Relaxed structures: ScGaN2

The Sc and Ga atoms of ScGaN2 were arranged in different patterns on the sites that they share. All patterns used one cell of 12 atoms with 6 of these sites, and the atoms and the lattice relaxed.

ScGaN2 (C2/m), relaxed in PBE (VASP):
{"group": "C2/m", "cell": {"a": 5.299, "b": 9.549, "c": 5.332, "beta": 106.83}, "sites": [["Ga", "2d", 0, 0.5, 0.5], ["Ga", "4g", 0, 0.3373, 0], ["N", "4i", 0.2407, 0.5, 0.2549], ["N", "8j", 0.2414, 0.3336, 0.7562], ["Sc", "2a", 0, 0, 0], ["Sc", "4h", 0, 0.1689, 0.5]]}
